Relaxed structures: WMoCrN3

In WMoCrN3, every Mo atom was replaced by Al or Nb. Each began in the structure of WMoCrN3, and the atoms and the lattice relaxed within its symmetry.

WAlCrN3 (R32), relaxed in LDA:
{"group": "R32", "cell": {"a": 4.767, "c": 15.942}, "sites": [["Al", "6c", 0, 0, 0.3367], ["Cr", "3a", 0, 0, 0], ["Cr", "3b", 0, 0, 0.5], ["N", "18f", 0.0018, 0.3401, 0.0829], ["W", "6c", 0, 0, 0.1644]]}

WNbCrN3 (R32), spin-polarized, relaxed in LDA (doubtful):
{"group": "R32", "cell": {"a": 4.879, "c": 16.487}, "sites": [["Cr", "3a", 0, 0, 0], ["Cr", "3b", 0, 0, 0.5], ["N", "18f", 0.0003, 0.3311, 0.0853], ["Nb", "6c", 0, 0, 0.3345], ["W", "6c", 0, 0, 0.1658]]}
